Relaxed structures from a DFT study of interstitial Ta in InP (F-43m)

They can include metastable forms and reference structures, such as a clean host or a free molecule. Learned potentials proposed many of the starting structures, and made any amorphous part.

A periodic cell (In27P27Ta, charge +1), relaxed in r2SCAN+rVV10:
55
Lattice="-8.8286 0 8.8286 0 8.8286 8.8286 -8.8286 8.8286 0" pbc="T T T"
In -0.025 0.028 0.041
In -2.712 5.696 3.175
P -4.621 4.394 4.274
P -7.463 7.376 4.301
P -10.43 10.315 4.285
Ta -0.624 5.205 5.254
In -3.088 2.99 5.727
In -8.972 8.836 5.744
In -6.045 5.862 5.76
In -5.923 11.686 5.798
In -5.848 0.034 5.857
In -2.988 8.802 5.924
P -4.547 7.306 7.237
P -10.416 7.375 7.249
P -7.482 10.281 7.229
In -7.537 14.359 7.167
P -7.439 4.385 7.278
P -13.215 10.354 7.325
P -10.404 13.225 7.334
P -15.576 7.764 7.964
In -5.966 2.924 8.749
In -8.959 5.862 8.669
In -6.016 8.806 8.699
In -3.074 11.721 8.673
In -3.113 5.9 8.76
In -11.776 8.866 8.806
In -8.912 11.695 8.783
In -14.234 5.947 9.305
P -10.439 4.39 10.095
P -7.407 13.312 10.13
P -7.478 7.305 10.165
P -4.55 10.263 10.166
P -13.305 13.191 10.236
P -10.407 16.163 10.194
P -10.308 10.278 10.334
P -16.216 10.351 10.331
P -12.864 7.486 10.675
In -8.987 2.985 11.628
In -5.955 5.9 11.597
In -6.043 11.725 11.637
In -8.793 8.805 11.719
In -3.065 8.823 11.653
In -11.801 11.777 11.737
In -8.915 14.717 11.665
In -14.733 8.86 11.768
P -16.201 13.22 13.138
P -13.353 16.163 13.136
P -13.199 10.271 13.232
P -7.393 10.26 13.228
P -10.349 13.248 13.191
P -9.974 7.401 13.563
In -8.901 11.747 14.64
In -11.877 14.716 14.623
P -13.407 13.307 16.132
P -10.309 10.258 16.153

A periodic cell (In27P27Ta, atomic moments summing to 0.6 μB), relaxed in r2SCAN+rVV10:
55
Lattice="-8.8286 0 8.8286 0 8.8286 8.8286 -8.8286 8.8286 0" pbc="T T T"
In -5.963 8.38 3.077
P -10.244 10.245 4.306
P -4.388 4.375 4.395
P -7.516 7.238 4.553
In -11.692 11.717 5.789
In -11.809 5.911 5.897
In -5.829 5.867 5.851
In -8.923 8.821 5.946
P -7.498 4.587 7.267
P -4.352 7.328 7.299
P -13.062 10.153 7.282
P -7.32 10.258 7.307
P -10.214 13.17 7.281
P -10.434 7.391 7.416
In -5.958 3.006 8.324
In -11.705 14.635 8.726
In -14.607 5.816 8.806
In -5.85 8.792 8.767
In -8.768 11.723 8.818
In -8.924 5.963 8.853
Ta -11.725 8.841 8.867
P -13.096 7.319 10.21
P -16.058 10.18 10.243
P -4.38 10.264 10.242
P -13.193 13.127 10.194
P -10.26 16.133 10.206
P -10.247 4.327 10.272
P -7.31 7.333 10.259
P -10.279 10.254 10.283
P -7.304 13.215 10.268
In -13.372 10.344 10.377
In -11.716 5.807 11.74
In -17.55 11.685 11.683
In -5.838 11.746 11.73
In -14.675 14.621 11.652
In -8.799 14.692 11.682
In -11.73 17.607 11.688
In -8.748 8.827 11.757
In -11.472 11.932 11.882
P -13.186 10.229 13.132
P -13.209 16.108 13.118
P -10.21 7.285 13.187
P -7.287 10.308 13.248
P -16.123 13.172 13.161
P -10.169 13.374 13.353
In -11.684 8.77 14.626
In -14.681 11.688 14.624
In -14.625 17.591 14.634
In -8.782 11.736 14.693
In -17.57 14.653 14.657
P -10.233 10.24 16.137
P -13.205 13.143 16.111
P -16.076 16.101 16.118
In -11.716 11.725 17.6
In -17.559 17.569 17.563

A periodic cell (In64P64Ta, charge +3), relaxed in r2SCAN+rVV10:
129
Lattice="-11.7714 0 11.7714 0 11.7714 11.7714 -11.7714 11.7714 0" pbc="T T T"
In -0.076 0.077 0.066
In -5.839 5.874 0.052
In -8.848 8.841 0.238
In -2.942 5.85 2.943
In -8.81 5.844 2.983
In -11.774 8.813 2.975
In -5.861 8.799 2.991
In -8.831 11.76 2.977
In -11.776 14.702 2.952
P -4.414 4.392 4.421
P -7.356 7.338 4.428
P -10.295 10.278 4.423
P -13.238 13.219 4.419
In -5.825 0.076 5.805
In -0.057 5.87 5.822
In -8.822 2.962 5.882
In -11.765 5.88 5.893
In -5.884 5.869 5.891
In -14.682 8.814 5.883
In -8.825 8.813 5.899
In -2.985 8.804 5.871
In -11.767 11.749 5.89
In -5.896 11.758 5.897
In -14.704 14.702 5.882
In -8.841 14.663 5.87
P -7.358 4.405 7.363
P -10.298 7.342 7.359
P -4.421 7.34 7.362
P -13.234 10.278 7.362
P -7.356 10.284 7.359
P -16.183 13.227 7.381
P -10.297 13.215 7.36
P -13.227 16.182 7.366
In -8.836 0.148 8.822
In -11.774 2.961 8.836
In -5.88 2.956 8.825
In -14.675 5.844 8.848
In -8.827 5.884 8.83
In -2.972 5.851 8.817
In -17.419 8.84 8.811
In -11.759 8.813 8.832
In -5.896 8.813 8.828
In -0.202 8.847 8.839
In -8.826 11.746 8.83
In -14.682 11.761 8.825
In -2.975 11.762 8.836
In -11.787 14.665 8.816
In -5.86 14.661 8.848
In -8.827 17.372 8.832
P -10.293 4.405 10.299
P -13.23 7.338 10.301
P -7.355 7.342 10.301
P -16.136 10.309 10.35
P -10.297 10.284 10.301
P -4.419 10.277 10.299
P -19.107 13.244 10.321
P -13.247 13.228 10.31
P -7.355 13.214 10.302
P -10.333 16.105 10.345
P -16.186 16.166 10.311
P -13.27 19.08 10.319
In -8.831 2.957 11.777
In -11.766 5.869 11.772
In -5.89 5.877 11.765
In -14.666 8.8 11.796
In -8.828 8.813 11.761
In -2.97 8.813 11.777
In -5.885 11.75 11.771
In -17.647 11.765 11.782
In -11.761 11.758 11.759
In -14.713 14.701 11.777
In -8.809 14.66 11.797
In -2.953 14.707 11.781
In -11.775 17.631 11.778
P -13.236 4.392 13.242
P -10.294 7.34 13.235
P -13.234 10.309 13.242
P -7.357 10.277 13.237
P -22.044 13.228 13.248
P -16.183 13.231 13.245
P -10.312 13.225 13.249
P -4.412 13.218 13.244
P -19.115 16.167 13.242
P -13.244 16.171 13.244
P -7.361 16.178 13.236
P -16.183 19.101 13.245
P -13.235 22.031 13.239
P -16.165 7.363 13.263
P -19.08 10.309 13.292
P -10.321 19.066 13.289
In -8.838 5.852 14.684
In -11.785 8.804 14.672
In -5.88 8.814 14.686
In -14.714 11.763 14.714
In -8.821 11.763 14.679
In -17.651 14.701 14.716
In -11.775 14.702 14.714
In -5.874 14.707 14.704
In -14.713 17.638 14.715
In -14.711 23.532 14.717
P -10.338 10.314 16.147
P -13.262 7.371 16.165
P -16.187 10.309 16.194
P -19.116 13.228 16.182
P -13.247 13.233 16.182
P -7.385 13.241 16.174
P -22.06 16.179 16.197
P -16.184 16.171 16.186
P -10.314 16.166 16.193
P -19.109 19.08 16.158
P -13.244 19.102 16.185
P -16.19 22.031 16.193
In -8.817 8.849 17.455
In -11.783 11.77 17.645
In -14.714 14.702 17.654
In -17.651 17.631 17.654
P -13.281 10.313 19.09
P -16.179 13.226 19.118
P -10.325 13.251 19.103
P -19.085 16.105 19.096
P -13.236 16.166 19.117
P -16.139 19.066 19.108
P -21.967 19.12 19.235
P -19.127 21.965 19.177
Ta -20.593 20.568 20.606
P -13.252 13.238 22.044
P -19.219 19.149 21.98
P -16.196 16.181 22.069
P -22.026 21.966 22.069

A periodic cell (In64P64Ta, charge +1), relaxed in r2SCAN+rVV10:
129
Lattice="-11.7714 0 11.7714 0 11.7714 11.7714 -11.7714 11.7714 0" pbc="T T T"
In -3.011 3.018 0.017
In -0.148 0.222 0.141
In -5.93 5.937 0.053
In -8.838 11.739 2.912
In -3 0.054 3.003
In -5.909 2.985 2.95
In -0.015 3.016 3.007
In -8.86 5.921 2.962
In -2.961 5.91 2.958
In -5.911 8.847 2.957
In -11.798 8.866 2.953
P -4.433 4.441 4.432
P -7.374 7.372 4.426
P -10.311 10.313 4.417
P -13.254 13.28 4.446
In -14.704 8.868 5.848
In -8.843 14.65 5.819
In -5.948 0.128 5.943
In -8.857 3.001 5.888
In -2.95 2.985 5.908
In -11.798 5.922 5.889
In -5.904 5.912 5.904
In -0.054 5.938 5.919
In -8.844 8.845 5.894
In -2.949 8.848 5.92
In -11.781 11.784 5.887
In -5.888 11.769 5.889
P -7.372 4.436 7.374
P -10.313 7.371 7.364
P -4.425 7.371 7.375
P -13.251 10.308 7.356
P -7.36 10.305 7.363
P -10.299 13.242 7.355
P -16.186 13.286 7.404
P -13.246 16.216 7.404
In -17.483 8.821 8.714
In -8.724 17.31 8.721
In -11.789 2.971 8.841
In -14.706 5.874 8.844
In -8.843 5.91 8.844
In -11.778 8.842 8.833
In -5.893 8.844 8.845
In -2.908 11.731 8.838
In -14.711 11.778 8.83
In -8.83 11.77 8.83
In -5.814 14.644 8.845
In -11.781 14.694 8.826
In -8.909 0.177 8.914
In -5.883 3.002 8.857
In -2.959 5.921 8.86
In -11.749 20.664 9.043
P -10.308 4.426 10.311
P -13.246 7.359 10.301
P -7.362 7.37 10.315
P -16.184 10.292 10.298
P -10.304 10.307 10.306
P -4.415 10.31 10.314
P -13.25 13.238 10.303
P -7.354 13.24 10.301
P -19.094 13.283 10.333
P -16.182 16.218 10.335
P -10.3 16.152 10.301
P -13.266 19.145 10.353
In -8.838 2.968 11.791
In -11.782 5.894 11.784
In -5.887 5.92 11.797
In -14.704 8.828 11.778
In -8.83 8.842 11.779
In -2.951 8.864 11.8
In -17.682 11.738 11.775
In -11.774 11.776 11.772
In -5.885 11.782 11.782
In -14.72 14.709 11.774
In -8.826 14.693 11.781
In -11.763 17.665 11.764
In -9.029 20.681 11.773
P -10.297 7.359 13.247
P -19.168 10.252 13.201
P -13.241 10.305 13.243
P -16.187 13.211 13.226
P -10.303 13.236 13.249
P -13.223 16.165 13.23
P -7.406 16.213 13.25
P -13.263 4.439 13.262
P -16.197 7.39 13.256
P -7.352 10.307 13.253
P -22.07 13.32 13.32
P -4.446 13.278 13.256
P -19.117 16.191 13.252
P -16.162 19.146 13.258
P -10.349 19.147 13.266
P -13.29 22.127 13.292
In -8.84 5.872 14.706
In -11.774 8.828 14.705
In -5.838 8.866 14.7
In -14.715 11.766 14.721
In -8.83 11.777 14.71
In -17.651 14.69 14.695
In -11.77 14.705 14.726
In -14.69 17.649 14.694
P -19.123 13.2 16.143
P -16.142 16.142 16.149
P -19.037 19.078 16.11
P -13.26 7.392 16.193
P -16.187 10.3 16.194
P -10.292 10.29 16.187
P -13.217 13.206 16.196
P -7.407 13.288 16.184
P -10.334 16.218 16.188
P -13.259 19.151 16.168
P -22.075 16.246 16.251
P -16.262 22.131 16.263
In -8.701 8.816 17.471
In -17.606 17.609 17.612
In -11.77 11.728 17.693
In -14.69 14.687 17.655
P -19.004 16.013 19.013
P -16.138 13.195 19.125
P -10.331 13.28 19.102
P -13.251 16.194 19.121
P -21.819 19.035 19.091
P -16.117 19.084 19.052
P -13.188 10.241 19.185
P -19.196 22.029 19.199
Ta -20.669 20.439 20.653
P -19.126 19.057 21.842
P -13.323 13.323 22.067
P -16.254 16.248 22.077
P -22.169 22.369 22.196

A periodic cell (In64P64Ta, atomic moments summing to 0.5 μB), relaxed in r2SCAN+rVV10:
129
Lattice="-11.7714 0 11.7714 0 11.7714 11.7714 -11.7714 11.7714 0" pbc="T T T"
In -3.094 3.099 0.056
In -5.966 5.974 0.098
In -0.349 0.439 0.356
In -11.766 8.882 2.899
In -8.864 11.755 2.891
In -5.947 2.996 2.991
In -8.892 5.962 2.951
In -2.995 5.954 2.993
In -5.956 8.898 2.954
In -3.069 0.066 3.068
In -0.055 3.102 3.093
P -7.388 7.391 4.432
P -10.324 10.331 4.42
P -4.457 4.457 4.455
P -13.295 13.304 4.478
In -14.661 8.852 5.819
In -8.849 14.653 5.803
In -5.947 0.096 5.944
In -8.885 2.968 5.937
In -2.991 2.998 5.944
In -11.795 5.911 5.891
In -5.926 5.934 5.923
In -8.856 8.865 5.9
In -11.795 11.803 5.889
In -0.097 5.971 5.959
In -2.957 8.897 5.955
P -7.386 4.437 7.383
P -10.317 7.374 7.368
P -4.434 7.39 7.387
P -13.254 10.313 7.356
P -7.367 10.323 7.369
P -16.221 13.273 7.42
P -10.307 13.258 7.357
P -13.275 16.224 7.423
In -17.401 8.749 8.692
In -8.676 17.287 8.679
In -14.683 5.85 8.848
In -11.783 8.846 8.835
In -14.724 11.771 8.835
In -8.835 11.79 8.836
In -11.778 14.72 8.834
In -11.78 2.933 8.868
In -5.939 2.97 8.88
In -8.855 5.907 8.855
In -2.95 5.963 8.888
In -5.898 8.864 8.857
In -2.89 11.752 8.871
In -5.802 14.652 8.855
P -10.325 4.432 10.327
P -13.255 7.37 10.309
P -7.367 7.374 10.317
P -16.203 10.289 10.293
P -10.308 10.315 10.309
P -4.419 10.328 10.328
P -19.185 13.216 10.292
P -13.249 13.242 10.296
P -7.356 13.256 10.311
P -16.194 16.211 10.317
P -10.283 16.182 10.286
P -13.187 19.214 10.282
In -11.751 17.721 11.746
In -8.862 2.934 11.778
In -11.8 5.901 11.799
In -5.887 5.912 11.792
In -14.722 8.841 11.781
In -8.836 8.844 11.781
In -2.893 8.882 11.765
In -17.724 11.749 11.767
In -11.78 11.782 11.779
In -5.89 11.799 11.797
In -14.72 14.719 11.765
In -8.834 14.717 11.781
P -19.22 10.256 13.171
P -13.248 10.308 13.249
P -16.187 13.208 13.204
P -19.125 16.168 13.225
P -13.2 16.181 13.198
P -16.129 19.146 13.214
P -10.288 19.211 13.19
P -13.299 4.482 13.299
P -16.22 7.427 13.281
P -10.309 7.369 13.255
P -7.357 10.309 13.256
P -10.298 13.24 13.25
P -4.479 13.302 13.296
P -7.424 16.223 13.278
P -22.11 13.433 13.424
P -13.376 22.157 13.379
In -8.844 5.851 14.679
In -11.781 8.84 14.722
In -5.818 8.849 14.661
In -14.725 11.776 14.723
In -8.838 11.769 14.724
In -17.646 14.688 14.68
In -11.768 14.719 14.719
In -14.672 17.648 14.672
P -19.13 13.204 16.127
P -16.121 16.134 16.124
P -19.008 19.04 16.052
P -13.216 19.144 16.133
P -13.282 7.426 16.22
P -16.204 10.321 16.203
P -10.294 10.288 16.205
P -13.207 13.209 16.187
P -7.423 13.273 16.219
P -10.321 16.21 16.196
P -22.083 16.309 16.301
P -16.285 22.094 16.285
In -8.692 8.749 17.405
In -17.589 17.597 17.59
In -11.774 11.747 17.722
In -17.666 11.801 17.671
In -14.681 14.687 17.651
P -18.973 15.977 18.978
P -21.798 18.988 19.046
P -16.049 19.04 19.009
P -16.123 13.204 19.137
P -13.226 16.167 19.131
P -19.139 21.952 19.144
P -13.176 10.256 19.219
P -10.299 13.216 19.183
Ta -20.482 20.362 20.482
In -23.317 20.811 20.84
In -20.827 23.443 20.818
P -19.042 18.993 21.796
P -13.422 13.43 22.115
P -16.302 16.308 22.089
P -22.501 22.559 22.501
In -20.85 20.804 23.321

A periodic cell (In64P64Ta, charge +2, atomic moments summing to 0.6 μB), relaxed in r2SCAN+rVV10:
129
Lattice="-11.7714 0 11.7714 0 11.7714 11.7714 -11.7714 11.7714 0" pbc="T T T"
In -2.96 2.965 0.007
In -8.895 8.872 0.2
In -2.94 0.014 2.942
In -5.874 2.969 2.921
In -0.006 2.962 2.958
In -8.817 5.858 2.976
In -11.783 8.833 2.962
In -5.87 8.814 2.975
In -8.834 11.77 2.966
P -4.411 4.42 4.414
P -7.358 7.35 4.422
P -10.299 10.291 4.418
P -13.236 13.243 4.419
In -5.837 0.124 5.828
In -8.83 2.965 5.889
In -2.917 2.97 5.876
In -11.773 5.895 5.888
In -5.885 5.883 5.888
In -14.698 8.839 5.876
In -8.829 8.823 5.893
In -2.972 8.815 5.876
In -11.77 11.767 5.884
In -5.895 11.763 5.896
In -8.841 14.68 5.866
P -7.359 4.416 7.362
P -10.301 7.353 7.359
P -4.418 7.35 7.363
P -13.24 10.296 7.357
P -7.358 10.29 7.361
P -10.298 13.229 7.358
P -16.163 13.269 7.379
P -13.212 16.213 7.363
In -8.825 0.078 8.819
In -11.77 2.958 8.83
In -5.887 2.962 8.831
In -14.681 5.856 8.841
In -8.829 5.891 8.831
In -2.969 5.86 8.82
In -11.765 8.827 8.828
In -5.891 8.823 8.833
In -17.453 8.873 8.761
In -14.69 11.776 8.822
In -8.827 11.759 8.83
In -2.964 11.769 8.837
In -11.788 14.683 8.814
In -5.86 14.678 8.846
In -8.83 17.388 8.825
In -0.18 8.87 8.887
P -10.294 4.41 10.299
P -13.234 7.35 10.296
P -7.356 7.353 10.305
P -16.149 10.313 10.327
P -10.298 10.294 10.301
P -4.415 10.29 10.304
P -19.118 13.237 10.307
P -13.245 13.239 10.305
P -7.354 13.228 10.302
P -10.336 16.117 10.344
P -16.191 16.177 10.314
P -13.278 19.083 10.327
In -11.816 0.102 11.809
In -8.826 2.955 11.771
In -17.639 5.928 11.792
In -11.766 5.882 11.769
In -5.886 5.892 11.774
In -14.678 8.816 11.784
In -8.826 8.827 11.768
In -2.959 8.832 11.787
In -17.653 11.768 11.773
In -11.762 11.77 11.761
In -5.882 11.766 11.775
In -14.718 14.704 11.774
In -8.809 14.679 11.796
In -11.782 17.634 11.785
P -13.238 4.416 13.241
P -10.293 7.349 13.238
P -13.231 10.311 13.235
P -7.356 10.294 13.244
P -16.183 13.23 13.246
P -10.306 13.236 13.247
P -4.415 13.244 13.239
P -19.114 16.173 13.238
P -7.361 16.208 13.222
P -13.229 22.071 13.232
P -16.17 7.379 13.255
P -19.098 10.31 13.275
P -22.047 13.26 13.262
P -13.25 16.17 13.252
P -16.181 19.124 13.254
P -10.326 19.078 13.287
In -14.712 5.881 14.709
In -8.836 5.858 14.686
In -11.78 8.817 14.682
In -5.875 8.837 14.702
In -14.713 11.759 14.715
In -8.822 11.775 14.691
In -17.657 14.701 14.713
In -11.772 14.706 14.72
In -14.715 17.651 14.719
P -13.258 7.382 16.167
P -16.192 10.307 16.196
P -10.323 10.313 16.157
P -19.123 13.23 16.185
P -13.246 13.232 16.185
P -7.383 13.274 16.161
P -22.064 16.205 16.209
P -16.179 16.166 16.182
P -10.314 16.179 16.195
P -19.103 19.082 16.151
P -13.25 19.126 16.183
P -16.198 22.076 16.2
In -8.76 8.882 17.475
In -11.79 5.933 17.629
In -17.644 17.634 17.647
In -11.773 11.771 17.654
In -14.711 14.702 17.661
P -13.268 10.311 19.104
P -16.182 13.228 19.126
P -10.308 13.241 19.119
P -19.084 16.115 19.091
P -13.234 16.175 19.117
P -16.139 19.078 19.101
P -19.078 22.016 19.103
P -21.963 19.134 19.233
Ta -20.588 20.582 20.612
P -13.265 13.266 22.047
P -19.223 19.15 21.966
P -16.208 16.207 22.068
P -22.097 22.015 22.118

A periodic cell (In64P64Ta, charge +3), relaxed in r2SCAN+rVV10:
129
Lattice="-11.7714 0 11.7714 0 11.7714 11.7714 -11.7714 11.7714 0" pbc="T T T"
In -2.947 2.931 0.015
In -5.833 5.83 0.044
In -0.06 0.07 0.051
In -8.854 8.826 0.239
In -5.871 2.931 2.937
In -2.941 5.855 2.945
In -8.81 5.849 2.984
In -11.779 8.82 2.976
In -5.867 8.799 2.985
In -8.833 11.762 2.982
In -11.776 14.698 2.951
P -4.412 4.396 4.42
P -7.355 7.34 4.429
P -10.295 10.278 4.427
P -13.237 13.221 4.42
In -5.822 0.071 5.823
In -0.058 5.818 5.829
In -8.82 2.958 5.88
In -11.764 5.881 5.891
In -5.882 5.867 5.889
In -14.68 8.819 5.878
In -8.824 8.811 5.901
In -2.977 8.803 5.878
In -11.767 11.752 5.89
In -5.892 11.752 5.892
In -14.705 14.699 5.879
In -8.836 14.662 5.878
P -7.357 4.404 7.361
P -10.297 7.342 7.36
P -4.421 7.341 7.36
P -13.231 10.278 7.362
P -7.355 10.286 7.359
P -16.175 13.231 7.385
P -10.295 13.217 7.361
P -13.236 16.171 7.38
In -8.829 0.176 8.825
In -11.779 2.96 8.836
In -5.877 2.956 8.824
In -14.674 5.851 8.846
In -8.827 5.88 8.83
In -2.976 5.855 8.82
In -17.425 8.832 8.798
In -11.757 8.811 8.833
In -5.896 8.812 8.828
In -8.826 11.744 8.831
In -14.675 11.76 8.826
In -2.981 11.764 8.836
In -11.779 14.662 8.821
In -5.869 14.662 8.844
In -8.833 17.41 8.824
In -0.215 8.826 8.85
P -10.296 4.405 10.3
P -13.229 7.34 10.302
P -7.357 7.343 10.299
P -16.14 10.308 10.338
P -10.299 10.285 10.302
P -4.422 10.278 10.299
P -13.241 13.228 10.314
P -7.358 13.217 10.3
P -19.1 13.255 10.33
P -10.33 16.123 10.339
P -16.187 16.169 10.314
P -13.282 19.075 10.334
In -8.834 2.957 11.783
In -11.769 5.867 11.774
In -5.891 5.88 11.767
In -14.672 8.799 11.79
In -8.829 8.812 11.76
In -2.972 8.821 11.785
In -17.645 11.761 11.785
In -11.764 11.753 11.766
In -5.885 11.753 11.771
In -14.715 14.697 11.775
In -8.812 14.662 11.788
In -11.783 17.625 11.786
P -13.237 4.396 13.245
P -10.296 7.341 13.234
P -16.181 7.359 13.247
P -13.238 10.298 13.245
P -7.358 10.279 13.234
P -16.182 13.227 13.246
P -10.311 13.228 13.244
P -4.414 13.22 13.243
P -19.115 16.171 13.243
P -13.247 16.161 13.249
P -7.369 16.174 13.239
P -16.183 19.102 13.246
P -13.232 22.04 13.236
P -19.09 10.308 13.291
P -22.045 13.23 13.251
P -10.33 19.065 13.294
In -8.838 5.856 14.683
In -11.779 8.802 14.678
In -5.874 8.821 14.685
In -14.713 11.756 14.715
In -8.821 11.763 14.676
In -17.654 14.698 14.713
In -11.771 14.698 14.717
In -14.713 17.637 14.715
In -14.71 23.531 14.716
P -10.328 10.312 16.148
P -19.095 19.077 16.149
P -13.243 7.364 16.184
P -16.182 10.297 16.19
P -19.114 13.228 16.186
P -13.246 13.229 16.182
P -7.38 13.235 16.176
P -22.049 16.172 16.194
P -16.18 16.162 16.182
P -10.311 16.168 16.191
P -13.244 19.103 16.184
P -16.188 22.038 16.193
In -8.805 8.829 17.448
In -11.783 11.764 17.645
In -17.643 17.625 17.646
In -14.711 14.699 17.657
P -13.281 10.312 19.101
P -16.186 13.228 19.115
P -10.329 13.257 19.101
P -19.09 16.123 19.098
P -13.238 16.171 19.115
P -16.138 19.068 19.098
P -22 19.17 19.204
P -19.163 21.99 19.185
Ta -20.597 20.58 20.607
P -13.255 13.238 22.045
P -19.198 19.18 22.006
P -22.013 21.977 22.044
P -16.186 16.17 22.057

A periodic cell (In64P64Ta, charge +1), relaxed in r2SCAN+rVV10:
129
Lattice="-11.7714 0 11.7714 0 11.7714 11.7714 -11.7714 11.7714 0" pbc="T T T"
In -3.005 3.018 0.018
In -5.94 5.928 0.064
In -0.182 0.188 0.171
In -8.84 11.746 2.913
In -3.01 0.05 3.012
In -5.906 2.969 2.959
In -0.013 3.015 3.004
In -8.852 5.93 2.963
In -2.956 5.907 2.96
In -11.794 8.858 2.965
In -5.908 8.852 2.955
P -4.43 4.437 4.43
P -7.366 7.381 4.429
P -10.31 10.317 4.422
P -13.256 13.278 4.438
In -14.691 8.869 5.841
In -8.842 14.652 5.819
In -8.846 3.002 5.873
In -2.958 2.968 5.906
In -11.788 5.912 5.899
In -5.898 5.91 5.9
In -0.061 5.93 5.943
In -8.841 8.847 5.898
In -2.95 8.852 5.916
In -11.78 11.789 5.89
In -5.89 11.775 5.891
In -5.967 0.084 5.966
P -7.365 4.436 7.368
P -10.306 7.37 7.365
P -4.427 7.38 7.37
P -13.243 10.31 7.356
P -7.363 10.313 7.365
P -10.302 13.248 7.359
P -16.19 13.272 7.398
P -13.267 16.204 7.404
In -17.463 8.777 8.731
In -8.71 17.331 8.714
In -11.778 2.954 8.841
In -5.867 3.004 8.847
In -14.696 5.869 8.842
In -8.836 5.902 8.839
In -11.772 8.84 8.832
In -5.896 8.847 8.843
In -2.916 11.747 8.841
In -14.709 11.775 8.832
In -8.832 11.777 8.835
In -11.782 14.7 8.833
In -5.817 14.651 8.845
In -8.901 0.184 8.907
In -2.957 5.931 8.855
In -11.757 20.714 9.053
P -10.302 4.421 10.304
P -13.239 7.361 10.3
P -7.363 7.37 10.309
P -16.178 10.286 10.293
P -10.305 10.31 10.306
P -4.423 10.318 10.313
P -13.249 13.24 10.31
P -7.358 13.249 10.304
P -19.079 13.29 10.324
P -16.177 16.225 10.332
P -10.296 16.168 10.296
P -13.264 19.156 10.345
In -8.84 2.951 11.779
In -11.775 5.889 11.777
In -5.897 5.91 11.79
In -14.704 8.824 11.775
In -8.831 8.84 11.774
In -2.965 8.856 11.796
In -17.676 11.733 11.772
In -11.777 11.771 11.778
In -5.89 11.79 11.783
In -14.719 14.714 11.776
In -8.835 14.7 11.783
In -11.757 17.68 11.758
In -9.042 20.704 11.771
P -10.298 7.361 13.241
P -19.168 10.256 13.205
P -13.246 10.3 13.247
P -7.355 10.31 13.244
P -16.186 13.214 13.222
P -19.126 16.18 13.241
P -13.218 16.177 13.221
P -13.257 4.445 13.259
P -16.198 7.392 13.257
P -10.309 13.24 13.251
P -22.084 13.317 13.312
P -4.439 13.279 13.259
P -7.406 16.205 13.267
P -16.173 19.131 13.253
P -10.344 19.152 13.27
P -13.321 22.103 13.32
In -8.838 5.869 14.698
In -11.775 8.824 14.704
In -5.84 8.868 14.692
In -14.716 11.77 14.72
In -8.832 11.774 14.709
In -17.65 14.69 14.691
In -11.772 14.714 14.723
In -14.688 17.644 14.692
P -19.121 13.204 16.141
P -16.14 16.138 16.142
P -19.033 19.076 16.099
P -13.255 7.395 16.202
P -16.189 10.308 16.195
P -10.293 10.284 16.178
P -13.218 13.214 16.189
P -7.401 13.273 16.19
P -10.329 16.224 16.183
P -13.251 19.132 16.174
P -22.08 16.253 16.25
P -16.261 22.125 16.261
In -8.733 8.775 17.465
In -17.598 17.614 17.602
In -11.768 11.732 17.68
In -14.688 14.69 17.653
P -18.999 16.022 19.003
P -16.095 19.075 19.035
P -16.141 13.206 19.122
P -10.323 13.287 19.087
P -13.241 16.182 19.126
P -21.828 19.043 19.096
P -13.201 10.258 19.177
P -19.212 21.955 19.213
Ta -20.706 20.483 20.707
P -19.096 19.052 21.841
P -13.319 13.324 22.08
P -16.25 16.255 22.082
P -22.167 22.443 22.205
